Relaxed structures: Rb2SnI6

In Rb2SnI6, every I atom was replaced by Cl or Br. Each began in the structure of Rb2SnI6, and the atoms and the lattice relaxed within its symmetry.

Rb2SnBr6 (Fm-3m), held on the lattice of Rb2SnI6, relaxed in PBE (Quantum ESPRESSO):
{"group": "Fm-3m", "cell": {"a": 11.872}, "sites": [["Br", "24e", 0, 0, 0.2249], ["Rb", "8c", 0.25, 0.25, 0.25], ["Sn", "4a", 0, 0, 0]]}
